Crystal record: Ir3Ni2 (I4/mmm)

This crystal was modelled from Ir3Rh2 (I4/mmm) by replacing Rh by Ni.

Method
The geometry is from r2SCAN (VASP, 450 eV cutoff) under symmetry constraints. Values from PBEsol (VASP) and the machine-learned potential PET-OMat-S follow a separate relaxation.

Computing times, on virtual CPUs of a shared Intel Xeon server
Method | k-points | One run
r2SCAN (VASP) | 13×13×13 | 5 min on 2 CPUs
PBEsol (VASP) | 13×13×13 | 1.8 min on 1 CPU
MS-B86bl (VASP) | 13×13×13 | 5.4 min on 2 CPUs
PET-OMat-S | n/a | under 1 s on 1 CPU
One run is the wall time to compute the 5-atom cell from scratch, at fixed geometry with those k-points, plus any analysis of its bands, orbitals and charges, which differs between methods.

The properties listed below are for a state with no moment on Ni. The density of states is a broadened average over interpolated bands, and can be 20% or more from the value at the Fermi level itself.

Properties
Formation energy (eV/atom): r2SCAN gives 0.050, PBEsol gives 0.045, PET-OMat-S gives 0.035
Volume per atom (Å³): r2SCAN gives 12.85, PBEsol gives 12.69, PET-OMat-S gives 13.10
Bulk modulus (GPa): PET-OMat-S gives 273
Density of states at E_F (states/eV per atom): r2SCAN gives 1.17, PBEsol gives 1.33

It has no band gap in r2SCAN, and the states at the Fermi level are mainly Ir d and Ni d.

Stability
At 0 K, PET-OMat-S finds no imaginary vibration in a supercell of 80 atoms. In r2SCAN it is unstable against its elements.

Structure
{"space_group": "I4/mmm (No. 139)", "abc_angstrom": [2.686, 2.686, 17.82], "angles": [90, 90, 90], "sites": [["Ni", "4e", 0, 0, 0.4028], ["Ir", "2a", 0, 0, 0], ["Ir", "4e", 0, 0, 0.1969]]}